Computed properties of BiPbP12 (P-1)

This crystal was built from BiSb6 (C2/m; itself made from Sb by substitution) by replacing Sb by P, then replacing 50% of the Bi by Pb in an ordered pattern.

How was it computed?
We optimised the atoms and lattice with plane-wave PBEsol in VASP, keeping the symmetry.

Computing times, on virtual CPUs of a shared server
Method | k-points | One run
PBEsol (VASP) | 6×5×5 | 2.9 min on 4 CPUs
One run is the wall time to compute the 14-atom cell from scratch, at fixed geometry with those k-points, plus any analysis of its bands, orbitals and charges, which differs between methods.

A machine-learned potential finds that this structure, once disturbed, distorts and gains at least 18 meV per atom. The density of states is a broadened average over interpolated bands, and can be 20% or more from the value at the Fermi level itself. The formation energy's elemental references include orthorhombic P.

What does the calculation predict?
Property | PBEsol
Formation energy (eV/atom) | 0.138
Volume per atom (Å³) | 18.48
Density of states within 0.4 eV of E_F (states/eV per atom) | 0.37

It has no band gap in PBEsol, and the states at the Fermi level are mainly P p. Local-orbital rev-vdW-DF2 in the program CP2K disagrees on the volume per atom, giving 20.57 Å³. The machine-learned potential SevenNet-0 has no result, as it relaxes the crystal to another structure.

What is known of its stability?
In PBEsol it is unstable against its elements.

Where are the atoms?
The crystal is triclinic, P-1 (No. 2), with a = 5.682 Å, b = 7.006 Å, c = 7.068 Å, α = 75.7°, β = 82.3°, γ = 72.0°. Its sites are P 2i (0.822, 0.218, 0.312), 2i (0.183, 0.283, 0.689), 2i (0.299, 0.065, 0.439), 2i (0.300, 0.565, 0.443), 2i (0.429, 0.836, 0.231), 2i (0.429, 0.334, 0.231); Pb 1a (0, 0, 0); Bi 1c (0, 1/2, 0).